Tetragonal TiSn5In2O2 from first principles

TiSn5In2O2 was built from Ti3InO (Pm-3m) by replacing 83.3% of the Ti by Sn in an ordered pattern.

Our DFT code relaxed the cell in r2SCAN, with our DFT code's soft PAW datasets, plane waves to 500 eV, Gaussian smearing of 0.1 eV. A copy was also relaxed with PBEsol (our DFT code).

Computing times, on virtual CPUs of a shared AMD EPYC server
Method | k-points | One run
r2SCAN (our DFT code) | 8×8×8 | 2 min on 1 CPU
PBEsol (our DFT code) | 8×8×8 | 65 s on 1 CPU
MGGAC (VASP) | 8×8×8 | not given
r2SCAN+D3(BJ) (our DFT code) | 8×8×8 | 66 s on 1 CPU
PBEsol+DMFT (w2dynamics) | 6×6×6 | not given
One run is the wall time to compute the 10-atom cell from scratch, at fixed geometry with those k-points, plus any analysis of its bands, orbitals and charges, which differs between methods. DMFT's k-points and times are for primitive cells, which can have fewer atoms, and one run covers its bands and all the iterations of its loop.

An atom moved by 0.8 Å as the cell relaxed, so its bonds may not be those that it was built with. A machine-learned potential finds that this structure, once disturbed, distorts and gains at least 157 meV per atom. The density of states is a broadened average over interpolated bands, and can be 20% or more from the value at the Fermi level itself.

Property | r2SCAN | PBEsol
Formation energy (eV/atom) | −0.336 | −0.434
Volume per atom (Å³) | 22.96 | 22.35
Bulk modulus (GPa) | n/a | 60
Density of states within 0.4 eV of E_F (states/eV per atom) | 0.48 | 0.55
Shear modulus (GPa) | n/a | 8
Debye temperature from elasticity (K) | n/a | 135

It has no band gap in r2SCAN, and the states at the Fermi level are mainly Sn p and Ti d. The machine-learned potential MACE-MPA-0 has no result, as it relaxes the crystal to another structure. Dynamical mean-field theory (PBEsol+DMFT in w2dynamics; U = 4.6 eV and J = 0.57 eV on Ti d; a static U of 8 eV on O p) describes the paramagnet at 600 K. Such results depend on U and J, and some true Mott insulators stay metals. The paramagnet is a Fermi liquid. It has a mass enhancement of 1.2 and no large unscreened d moment.

At 0 K, r2SCAN finds it unstable, with imaginary vibration at the zone centre (down to 179i cm⁻¹).

The crystal is tetragonal, I4/mmm (No. 139), with a = 6.432 Å, c = 11.100 Å. Its sites are O 4e (0, 0, 0.3326); Sn 8f (1/4, 1/4, 1/4), 2a (0, 0, 0); Ti 2b (0, 0, 1/2); In 4c (0, 1/2, 0).